Crystal record: Ba2PbGeO6 (P21)

This crystal was modelled from BaGeO3 (P212121) by replacing 50% of the Ge by Sn in an ordered pattern, then replacing Sn by Pb.

Method
PBEsol: plane-wave DFT (our DFT code), gave the structure
G0W0@r2SCAN: many-body GW (VASP), at the PBEsol geometry
MACE-MPA-0: machine-learned potential, relaxed for itself

Computing times, on virtual CPUs of a shared AMD EPYC server
Method | k-points | One run
PBEsol (our DFT code) | 5×4×2 | 1.9 min on 1 CPU
r2SCAN (our DFT code) | 5×4×2 | 1.7 min on 1 CPU
DD-PBE0 (VASP) | 3×2×1 | not given
HSE06 (our DFT code) | 4×3×2 | 2.2 min on 2 CPUs
G0W0@r2SCAN (VASP) | 4×3×1 | not given
evGW0@PBEsol (VASP) | 2×2×1 | not given
MACE-MPA-0 | n/a | under 1 s on 1 CPU
One run is the wall time to compute the 20-atom cell from scratch, at fixed geometry with those k-points, plus any analysis of its bands, orbitals and charges, which differs between methods. One run of DD-PBE0 (VASP) leaves out the run for its permittivity. Semilocal runs correct the energies, forces and stresses of HSE06 (our DFT code) for a coarse k-mesh, and a single run's time leaves them out.

The G0W0@r2SCAN gap is rough, as its basis and k-mesh aren't fully converged. Spin-orbit coupling is left out of the properties listed below, though the crystal holds Pb.

Structure
The crystal is monoclinic, P21 (No. 4), with a = 4.376 Å, b = 13.709 Å, c = 5.998 Å, β = 90.3°. Its sites are O 2a (0.983, 0.0661, 0.254), 2a (0.499, 0.9556, 0.234), 2a (0.992, 0.4158, 0.179), 2a (0.510, 0.1360, 0.531), 2a (0.003, 0.8046, 0.379), 2a (0.504, 0.1705, 0.053); Pb 2a (0.012, 0.9162, 0.159); Ge 2a (0.569, 0.0869, 0.268); Ba 2a (0.019, 0.1256, 0.778), 2a (0.490, 0.3228, 0.362).

Properties
Property | PBEsol | G0W0@r2SCAN | MACE-MPA-0
Band gap (eV) | 1.70 | 3.48 | n/a
Formation energy (eV/atom) | −2.005 | n/a | −2.099
Volume per atom (Å³) | 17.99 | n/a | 19.38
Mean static permittivity | 12.2 | n/a | n/a
Bulk modulus (GPa) | 56 | n/a | 49

In PBEsol the gap is indirect; the valence edge is mainly O p. The self-consistent evGW0@PBEsol in the program VASP gives a band gap of 3.49 eV.

Stability
At 0 K, PBEsol finds no imaginary vibration at the zone centre.